Relaxed structures: NaSrGaF6

The amount of O in NaSrGaF6 was varied, by putting it in place of one F atom in cells of 27 and 9 atoms. In each cell the atoms and the lattice relaxed.

O substituting for F in NaSrGaF6 (P312), 5.56% O, spin-polarized, relaxed in HSE06:
27
Lattice="2.754 4.748 -5.0844 2.7743 -4.7911 -5.1139 -5.4967 -0.0038 -5.0819" pbc="T T T"
F -0.775 -1.869 -11.257
O 2.045 0.166 -11.291
F -1.178 1.571 -11.263
Na -0.01 -0.035 -10.188
F -1.52 -3.21 -9.071
F 0.835 -1.852 -9.126
F -1.965 0.215 -9.096
F 3.571 0.189 -9.114
F 1.212 1.523 -9.088
F -1.966 2.923 -9.103
Sr 2.79 -1.606 -7.656
Sr 0.027 3.082 -7.686
Sr -2.76 -1.595 -7.649
F -0.793 -1.842 -6.196
F -3.523 0.212 -6.153
F 1.976 0.213 -6.185
F -1.188 1.571 -6.173
F 1.966 2.928 -6.182
F 1.643 -3.097 -6.131
Na 2.772 -4.778 -5.126
Ga 0.028 -3.185 -5.108
Na 0.001 -0.016 -5.104
Ga -2.744 1.574 -5.071
Ga 2.746 1.575 -5.102
F 0.754 -1.827 -3.993
F -1.957 0.217 -3.995
F 1.183 1.576 -4.013

O substituting for F in NaSrGaF6 (P312), 5.56% O, spin-polarized, relaxed in PBEsol:
27
Lattice="2.747 4.7405 -5.0421 2.7686 -4.7782 -5.0656 -5.4836 -0.0001 -5.0365" pbc="T T T"
F -0.783 -1.857 -11.158
O 2.048 0.17 -11.188
F -1.165 1.575 -11.18
Ga 0.031 -3.206 -10.087
Na -0.002 -0.026 -10.097
F -1.523 -3.209 -8.965
F 0.834 -1.836 -9.026
F -1.954 0.214 -9.003
F 3.553 0.173 -9.038
F 1.199 1.541 -8.995
F -1.96 2.93 -9.012
Sr -2.754 -1.587 -7.585
Sr 2.786 -1.604 -7.59
Sr 0.02 3.089 -7.613
F -0.797 -1.822 -6.164
F 1.655 -3.076 -6.079
F -3.513 0.204 -6.108
F 1.974 0.203 -6.144
F -1.179 1.577 -6.127
F 1.955 2.926 -6.143
Ga 0.023 -3.169 -5.068
Na 0.002 -0.011 -5.063
Ga 2.742 1.571 -5.06
F 1.175 1.572 -3.967
F 0.754 -1.816 -3.945
F -1.945 0.214 -3.942
Na -0.006 0.01 -0.02

O substituting for F in NaSrGaF6 (P312), 5.56% O, spin-polarized, relaxed in r2SCAN:
27
Lattice="2.7411 4.7204 -5.0583 2.7629 -4.7627 -5.0861 -5.4665 -0.0021 -5.0518" pbc="T T T"
F -0.772 -1.858 -11.193
O 2.042 0.168 -11.242
F -1.166 1.561 -11.204
Na -0.006 -0.036 -10.148
F 0.824 -1.825 -9.072
F 3.579 0.196 -9.062
F -1.507 -3.212 -9.005
F -1.934 0.222 -9.04
F 1.208 1.48 -9.031
F -1.969 2.923 -9.044
Sr 0.032 3.057 -7.655
Sr -2.747 -1.588 -7.618
Sr 2.781 -1.591 -7.625
F -0.792 -1.824 -6.164
F 1.961 0.211 -6.156
F 1.958 2.92 -6.152
F 1.65 -3.061 -6.085
F -3.503 0.202 -6.116
F -1.177 1.561 -6.142
Na 2.762 -4.747 -5.109
Ga 0.029 -3.165 -5.079
Na 0.002 -0.015 -5.085
Ga 2.732 1.567 -5.074
Ga -2.726 1.563 -5.037
F 0.721 -1.802 -3.955
F -1.923 0.223 -3.959
F 1.174 1.551 -3.986

O substituting for F in NaSrGaF6 (P312), 16.7% O, spin-polarized, relaxed in HSE06:
9
Lattice="0.028 -0.0421 -5.1151 2.8012 -4.8153 -0.0556 -2.7355 -4.7769 -0.0245" pbc="T T T"
F 0.846 -4.605 -4.065
F 0.794 -1.863 -4.052
F -1.507 -3.259 -4.003
Sr 0.069 -6.469 -2.679
O -0.708 -4.591 -1.128
F 1.637 -3.109 -1.064
F -0.812 -1.851 -1.105
Na 2.756 -4.806 -0.076
Ga 0.02 -3.187 -0.026

O substituting for F in NaSrGaF6 (P312), 16.7% O, spin-polarized, relaxed in PBEsol:
9
Lattice="0.0295 -0.0354 -5.0534 2.7912 -4.8087 -0.0494 -2.7342 -4.7754 -0.0171" pbc="T T T"
F 0.846 -4.613 -4.011
F 0.773 -1.849 -3.977
F -1.511 -3.269 -3.922
Sr 0.057 -6.457 -2.649
O -0.688 -4.592 -1.113
F -0.831 -1.845 -1.102
F 1.649 -3.079 -1.046
Na 2.756 -4.799 -0.09
Ga 0.013 -3.183 -0.025

O substituting for F in NaSrGaF6 (P312), 16.7% O, spin-polarized, relaxed in r2SCAN:
9
Lattice="0.0341 -0.0404 -5.0728 2.7902 -4.7878 -0.0571 -2.7196 -4.7468 -0.0195" pbc="T T T"
Ga 0.055 -3.21 -5.092
F 0.888 -4.56 -4.018
F 0.748 -1.826 -3.995
F -1.491 -3.294 -3.949
Sr 0.074 -6.437 -2.691
O -0.682 -4.571 -1.129
F -0.829 -1.844 -1.091
F 1.645 -3.053 -1.035
Na 2.746 -4.779 -0.115
